Relaxed structures: Cd2OS

The amount of Se in Cd2OS was varied, by putting it in place of one S atom (site 1 of 2) in cells of 32 and 16 atoms. In each cell the atoms and the lattice relaxed.

Cd2OS (Cm), relaxed in HSE06:
{"group": "Cm", "cell": {"a": 12.853, "b": 3.88, "c": 6.632, "beta": 101.6}, "sites": [["Cd", "2a", 0.002, 0, 0.0063], ["Cd", "2a", 0.2182, 0, 0.72], ["Cd", "2a", 0.239, 0.5, 0.1677], ["Cd", "2a", 0.4552, 0, 0.4248], ["O", "2a", 0.1754, 0, 0.0228], ["O", "2a", 0.4125, 0.5, 0.2603], ["S", "2a", 0.1563, 0.5, 0.4857], ["S", "2a", 0.4197, 0, 0.7862]]}

Cd2OS (Cm), relaxed in PBEsol:
{"group": "Cm", "cell": {"a": 12.791, "b": 3.864, "c": 6.546, "beta": 102.1}, "sites": [["Cd", "2a", 0.0028, 0, 0.0085], ["Cd", "2a", 0.2182, 0, 0.7167], ["Cd", "2a", 0.2393, 0.5, 0.166], ["Cd", "2a", 0.4547, 0, 0.4273], ["O", "2a", 0.1757, 0, 0.022], ["O", "2a", 0.413, 0.5, 0.2623], ["S", "2a", 0.1553, 0.5, 0.4823], ["S", "2a", 0.4192, 0, 0.7888]]}

Cd2OS (Cm), relaxed in r2SCAN+rVV10:
{"group": "Cm", "cell": {"a": 12.874, "b": 3.898, "c": 6.468, "beta": 103.88}, "sites": [["Cd", "2a", 0.0087, 0, 0.0302], ["Cd", "2a", 0.2162, 0, 0.7036], ["Cd", "2a", 0.2415, 0.5, 0.1502], ["Cd", "2a", 0.4508, 0, 0.4374], ["O", "2a", 0.1769, 0, 0.0132], ["O", "2a", 0.4136, 0.5, 0.2726], ["S", "2a", 0.1513, 0.5, 0.4629], ["S", "2a", 0.4192, 0, 0.8037]]}

Cd2OS (Cm), relaxed in r2SCAN0:
{"group": "Cm", "cell": {"a": 12.813, "b": 3.871, "c": 6.55, "beta": 102.38}, "sites": [["Cd", "2a", 0.0048, 0, 0.0161], ["Cd", "2a", 0.2175, 0, 0.7145], ["Cd", "2a", 0.2398, 0.5, 0.1608], ["Cd", "2a", 0.4528, 0, 0.4282], ["O", "2a", 0.1764, 0, 0.0196], ["O", "2a", 0.4126, 0.5, 0.2644], ["S", "2a", 0.1545, 0.5, 0.4775], ["S", "2a", 0.4199, 0, 0.7929]]}

Se substituting for S (site 1 of 2) in Cd2OS (Cm), 12.5% Se, relaxed in HSE06:
32
Lattice="5.1265 -1.9454 6.4876 6.4447 5.8359 -0.0246 -1.3193 7.7824 6.5133" pbc="T T T"
Cd 6.491 5.783 0.085
Cd 2.86 1.943 1.07
O 4.974 5.826 1.705
Cd 5.288 3.865 2.747
Cd 5.297 7.792 2.739
S 1.36 1.961 3.132
Cd 8.212 5.836 4.623
Cd 1.867 3.89 4.671
Cd 1.858 7.781 4.68
Se 4.361 0.001 5.111
S 4.368 3.89 5.101
S 4.368 7.78 5.094
Cd 5.131 5.835 6.516
Cd 5.15 9.725 6.507
Cd 5.174 2.002 6.594
O 7.38 1.964 6.639
O 7.337 5.841 6.626
O 7.359 9.721 6.616
O 0.935 7.765 6.664
Cd 8.003 3.913 7.569
Cd 1.551 5.817 7.597
Cd 7.995 7.781 7.559
O 3.651 1.968 8.21
O 3.66 5.825 8.178
O 3.655 9.727 8.16
Cd 4.025 7.783 9.195
Cd 3.992 3.905 9.282
S 6.504 3.893 9.64
S 6.522 7.783 9.642
S 6.479 11.656 9.624
Cd 6.987 9.731 11.17
S 9.493 9.729 11.598

Se substituting for S (site 1 of 2) in Cd2OS (Cm), 12.5% Se, relaxed in PBEsol:
32
Lattice="5.0912 -1.9318 6.4013 6.4136 5.7938 -0.0351 -1.3262 7.7287 6.4394" pbc="T T T"
Cd 6.473 5.738 0.097
Cd 2.854 1.93 1.04
O 4.953 5.784 1.692
Cd 5.247 3.834 2.725
Cd 5.255 7.737 2.715
S 1.34 1.95 3.068
Cd 8.163 5.796 4.531
Cd 1.848 3.863 4.592
Cd 1.839 7.725 4.603
S 4.324 3.855 5.047
S 4.323 7.726 5.04
Se 4.32 0.001 5.06
Cd 5.1 5.792 6.438
Cd 5.119 9.658 6.431
Cd 5.151 1.991 6.532
O 7.34 1.951 6.543
O 7.29 5.801 6.526
O 7.312 9.651 6.519
O 0.923 7.709 6.581
Cd 7.951 7.725 7.444
Cd 7.963 3.89 7.454
Cd 1.539 5.772 7.496
O 3.622 1.956 8.12
O 3.634 5.783 8.086
O 3.627 9.659 8.066
Cd 3.982 7.728 9.094
Cd 3.949 3.88 9.186
S 6.45 3.865 9.491
S 6.469 7.729 9.498
S 6.422 11.574 9.476
Cd 6.932 9.664 11.007
S 9.413 9.667 11.459

Se substituting for S (site 1 of 2) in Cd2OS (Cm), 12.5% Se, relaxed in r2SCAN:
32
Lattice="5.0846 -1.9548 6.3498 6.4572 5.8633 -0.0759 -1.3752 7.8203 6.4278" pbc="T T T"
Cd 6.533 5.807 0.109
Cd 2.879 1.953 0.975
O 4.97 5.853 1.679
Cd 5.233 3.88 2.694
Cd 5.245 7.83 2.685
S 1.322 1.972 3.009
Cd 8.19 5.864 4.437
Cd 1.83 3.909 4.54
Cd 1.82 7.817 4.551
S 4.324 3.907 5.041
S 4.323 7.817 5.032
Se 4.319 0 5.056
Cd 5.115 5.862 6.444
O 7.317 5.87 6.442
Cd 5.13 9.772 6.435
O 7.336 9.765 6.435
Cd 5.16 2.015 6.532
O 7.361 1.976 6.459
O 0.902 7.801 6.537
Cd 7.986 3.936 7.34
Cd 7.974 7.818 7.332
Cd 1.518 5.841 7.42
O 3.592 9.773 8.04
O 3.59 1.979 8.094
O 3.601 5.853 8.06
Cd 3.886 3.926 9.146
Cd 3.916 7.82 9.056
S 6.424 3.91 9.379
S 6.442 7.821 9.386
S 6.396 11.712 9.362
Cd 6.906 9.78 10.903
S 9.405 9.778 11.402

Se substituting for S (site 1 of 2) in Cd2OS (Cm), 12.5% Se, relaxed in r2SCAN0:
32
Lattice="5.066 -1.9426 6.3456 6.4238 5.8278 -0.0676 -1.3581 7.7708 6.4137" pbc="T T T"
Cd 6.496 5.774 0.11
Cd 2.862 1.942 0.982
O 4.943 5.818 1.674
Cd 5.212 3.858 2.688
Cd 5.224 7.782 2.679
S 1.322 1.958 3.014
Cd 1.828 3.884 4.544
Cd 8.154 5.827 4.45
Cd 1.818 7.768 4.553
Se 4.308 0.001 5.044
S 4.314 3.884 5.032
S 4.313 7.769 5.024
Cd 5.098 5.826 6.437
O 7.288 5.834 6.443
Cd 5.112 9.711 6.429
O 7.308 9.706 6.435
Cd 5.139 2 6.521
O 7.329 1.963 6.459
O 0.905 7.753 6.527
Cd 7.949 3.909 7.342
Cd 7.939 7.77 7.334
Cd 1.516 5.806 7.412
O 3.59 5.817 8.044
O 3.583 9.712 8.025
O 3.58 1.966 8.078
Cd 3.91 7.771 9.038
Cd 3.88 3.901 9.125
S 6.405 3.885 9.38
S 6.423 7.772 9.385
S 6.38 11.639 9.362
Cd 6.886 9.719 10.9
S 9.378 9.716 11.387

Se substituting for S (site 1 of 2) in Cd2OS (Cm), 25% Se, relaxed in HSE06:
16
Lattice="6.4643 -1.9501 -0.0264 -1.3236 3.9011 6.5237 -1.3243 -3.9014 6.5238" pbc="T T T"
O 4.994 -1.953 1.677
S 1.373 -1.969 3.141
Cd 1.748 0.004 4.652
S 4.395 -3.902 5.11
Se 4.345 0.001 5.123
Cd -1.264 -3.859 6.607
Cd -1.291 -0.044 6.62
O 0.946 -3.896 6.665
O 0.91 -0.005 6.67
Cd 1.568 -1.945 7.598
Cd 1.559 1.946 7.596
O 3.663 -1.948 8.213
Cd 4.004 -3.903 9.234
Cd 4.003 0.001 9.27
S 0.049 -1.931 9.655
Cd 0.562 -0.002 11.207

Se substituting for S (site 1 of 2) in Cd2OS (Cm), 25% Se, relaxed in PBEsol:
16
Lattice="6.4357 -1.9382 -0.0401 -1.3323 3.8769 6.4384 -1.3326 -3.877 6.4384" pbc="T T T"
O 4.974 -1.941 1.658
S 1.355 -1.959 3.067
Cd 1.723 0.005 4.554
S 4.353 -3.879 5.045
Se 4.294 0.001 5.073
Cd -1.257 -3.828 6.543
O 0.935 -3.872 6.565
Cd -1.289 -0.051 6.557
O 0.896 -0.004 6.568
Cd 1.558 -1.932 7.476
Cd 1.548 1.932 7.474
O 3.633 -1.936 8.112
Cd 3.951 -3.88 9.126
Cd 3.956 0.002 9.154
S 0.018 -1.915 9.493
Cd 0.538 -0.002 11.03

Se substituting for S (site 1 of 2) in Cd2OS (Cm), 25% Se, relaxed in r2SCAN:
16
Lattice="6.4773 -1.9593 -0.0773 -1.3781 3.919 6.4352 -1.3785 -3.9194 6.4353" pbc="T T T"
Cd 0.09 0.045 0.157
O 4.991 -1.963 1.648
S 1.337 -1.98 3.017
Cd 1.707 0.007 4.511
S 4.354 -3.921 5.049
Se 4.295 0.001 5.072
O 0.917 -3.916 6.532
O 0.878 -0.003 6.534
Cd -1.317 -0.047 6.607
Cd 1.54 -1.952 7.41
Cd 1.53 1.952 7.415
O 3.603 -1.957 8.098
Cd 3.89 -3.921 9.099
Cd 3.898 0.001 9.13
S -0.046 -1.937 9.434
Cd 0.475 -0.005 10.985

Se substituting for S (site 1 of 2) in Cd2OS (Cm), 25% Se, relaxed in r2SCAN+rVV10:
16
Lattice="6.469 -1.9555 -0.1289 -1.4292 3.9111 6.3255 -1.4294 -3.912 6.3259" pbc="T T T"
Cd 0.123 0.048 0.247
O 4.972 -1.957 1.631
S 1.296 -1.981 2.857
Cd 1.657 0.011 4.335
S 4.286 -3.913 4.986
Se 4.211 0 5.024
O 0.881 -3.911 6.359
O 0.837 -0.001 6.354
Cd -1.336 -0.051 6.593
Cd 1.522 -1.945 7.178
Cd 1.512 1.946 7.194
O 3.528 -1.955 7.972
Cd 3.761 -3.914 8.967
Cd 3.782 0.001 8.986
S -0.147 -1.93 9.152
Cd 0.385 -0.01 10.708

Se substituting for S (site 1 of 2) in Cd2OS (Cm), 25% Se, relaxed in r2SCAN0:
16
Lattice="6.4414 -1.9457 -0.0648 -1.3576 3.8941 6.4253 -1.3591 -3.8938 6.4248" pbc="T T T"
Cd 0.085 0.042 0.147
O 4.963 -1.949 1.647
S 1.338 -1.966 3.03
Cd 1.709 0.006 4.525
S 4.346 -3.894 5.043
Se 4.29 0.003 5.06
O 0.921 -3.89 6.531
O 0.884 -0.003 6.534
Cd -1.301 -0.043 6.585
Cd 1.538 -1.939 7.415
Cd 1.53 1.941 7.418
O 3.596 -1.943 8.084
Cd 3.891 -3.895 9.081
Cd 3.898 0.001 9.115
S -0.024 -1.925 9.44
Cd 0.494 -0.003 10.986
